Relaxed structures: BaBiS2F

Films of BaBiS2F were cut with (100) or (101) faces. Each has the bulk's composition, and bare surfaces. Indices refer to the conventional cell of the ordered crystal (P4/nmm). The in-plane lattice was held at the bulk's, and all atoms relaxed.

The (100) surface of BaBiS2F (P4/nmm), 10.3 Å film, relaxed in HSE06:
25
Lattice="4.1408 0 0 0 14.4744 0 0 0 21.2224" pbc="T T F"
F 2.07 13.878 6.114
S 0 3.21 6.333
Ba 0 12.53 6.51
Bi 0 5.557 6.743
S 0 9.026 6.723
F 0 0.025 8.309
Ba 2.07 1.579 8.319
S 2.07 5.707 8.527
Bi 2.07 9.108 8.496
S 2.07 11.644 8.648
F 2.07 0.203 10.611
S 0 3 10.611
Bi 0 5.526 10.611
S 0 8.471 10.611
Ba 0 13.022 10.611
S 2.07 11.644 12.574
S 2.07 5.707 12.695
Bi 2.07 9.108 12.726
F 0 0.025 12.913
Ba 2.07 1.579 12.903
Bi 0 5.557 14.48
S 0 9.026 14.5
Ba 0 12.53 14.712
S 0 3.21 14.889
F 2.07 13.878 15.108

The (100) surface of BaBiS2F (P4/nmm), 10.3 Å film, relaxed in PBEsol:
25
Lattice="4.1112 0 0 0 14.2352 0 0 0 21.2224" pbc="T T F"
F 2.056 13.716 6.212
S 0 3.137 6.385
Ba 0 12.358 6.555
Bi 0 5.52 6.76
S 0 8.774 6.755
F 0 0.005 8.34
Ba 2.056 1.56 8.336
Bi 2.056 8.91 8.546
S 2.056 5.639 8.576
S 2.056 11.463 8.65
F 2.056 0.192 10.611
S 0 2.894 10.611
Bi 0 5.426 10.611
S 0 8.38 10.611
Ba 0 12.806 10.611
S 2.056 5.639 12.646
S 2.056 11.463 12.573
Bi 2.056 8.91 12.676
F 0 0.005 12.882
Ba 2.056 1.56 12.887
Bi 0 5.52 14.463
S 0 8.774 14.468
Ba 0 12.358 14.667
S 0 3.137 14.837
F 2.056 13.716 15.01

The (100) surface of BaBiS2F (P4/nmm), 10.3 Å film, relaxed in r2SCAN:
25
Lattice="4.1585 0 0 0 14.3959 0 0 0 21.2224" pbc="T T F"
F 2.079 13.922 6.223
S 0 3.158 6.292
Ba 0 12.512 6.513
Bi 0 5.517 6.723
S 0 8.957 6.703
F 0 0.006 8.332
Ba 2.079 1.556 8.303
S 2.079 5.635 8.529
Bi 2.079 9.043 8.491
S 2.079 11.59 8.625
F 2.079 0.189 10.611
S 0 2.941 10.611
Bi 0 5.469 10.611
S 0 8.463 10.611
Ba 0 12.948 10.611
S 2.079 11.59 12.598
S 2.079 5.635 12.693
Bi 2.079 9.043 12.732
F 0 0.006 12.89
Ba 2.079 1.556 12.919
Bi 0 5.517 14.499
S 0 8.957 14.52
Ba 0 12.512 14.71
S 0 3.158 14.931
F 2.079 13.922 14.999

The (101) surface of BaBiS2F (P4/nmm), 11.8 Å film, relaxed in HSE06:
30
Lattice="15.0551 0 0 0 4.1408 0 0 0 23.7573" pbc="T T F"
Ba 12.89 2.07 6.434
F 14.153 0 6.571
S 5.256 0 7.055
Bi 8.232 0 7.393
S 10.805 0 7.568
S 1.951 2.07 7.592
Bi 4.236 2.07 8.388
F 13.622 2.07 8.778
S 8.017 2.07 9
Ba 0.222 0 9.262
Ba 11.362 2.07 10.328
F 12.825 0 10.832
S 3.489 0 10.891
Bi 7.03 0 11.357
S 0.412 2.07 11.779
S 9.429 0 11.978
Bi 2.811 2.07 12.4
S 6.352 2.07 12.867
F 12.071 2.07 12.925
Ba 13.535 0 13.429
Ba 9.619 2.07 14.496
S 1.825 0 14.757
F 11.274 0 14.98
Bi 5.605 0 15.369
S 7.89 0 16.166
S 14.092 2.07 16.189
Bi 1.609 2.07 16.365
S 4.586 2.07 16.702
F 10.743 2.07 17.186
Ba 12.006 0 17.323

The (101) surface of BaBiS2F (P4/nmm), 11.8 Å film, relaxed in PBEsol:
30
Lattice="14.817 0 0 0 4.1112 0 0 0 23.7573" pbc="T T F"
Ba 12.825 2.056 6.538
F 14.084 0 6.747
S 5.279 0 7.247
Bi 8.163 0 7.486
S 10.766 0 7.64
S 1.974 2.056 7.728
Bi 4.233 2.056 8.601
F 13.487 2.056 8.875
S 8.024 2.056 9.134
Ba 0.263 0 9.4
Ba 11.223 2.056 10.322
S 3.485 0 10.938
F 12.682 0 10.86
Bi 6.856 0 11.254
S 9.272 0 11.884
S 0.413 2.056 11.873
Bi 2.83 2.056 12.503
S 6.201 2.056 12.82
F 11.82 2.056 12.897
Ba 13.28 0 13.436
Ba 9.422 2.056 14.357
S 1.662 0 14.623
F 11.016 0 14.882
Bi 5.453 0 15.157
S 7.712 0 16.03
S 13.737 2.056 16.117
Bi 1.522 2.056 16.272
S 4.407 2.056 16.51
F 10.418 2.056 17.01
Ba 11.678 0 17.219

The (101) surface of BaBiS2F (P4/nmm), 11.8 Å film, relaxed in r2SCAN:
30
Lattice="14.9845 0 0 0 4.1585 0 0 0 23.7573" pbc="T T F"
Ba 12.974 2.079 6.456
F 14.22 0 6.715
S 5.295 0 7.086
Bi 8.268 0 7.371
S 10.862 0 7.548
S 1.973 2.079 7.62
Bi 4.26 2.079 8.427
F 13.611 2.079 8.829
S 8.07 2.079 8.991
Ba 0.246 0 9.337
Ba 11.345 2.079 10.302
F 12.81 0 10.842
S 3.47 0 10.922
Bi 6.983 0 11.3
S 0.4 2.079 11.847
S 9.395 0 11.91
Bi 2.812 2.079 12.457
S 6.325 2.079 12.835
F 11.969 2.079 12.915
Ba 13.434 0 13.455
Ba 9.549 2.079 14.42
S 1.725 0 14.767
F 11.168 0 14.929
Bi 5.535 0 15.331
S 7.822 0 16.137
S 13.918 2.079 16.21
Bi 1.527 2.079 16.387
S 4.5 2.079 16.671
F 10.559 2.079 17.042
Ba 11.806 0 17.301
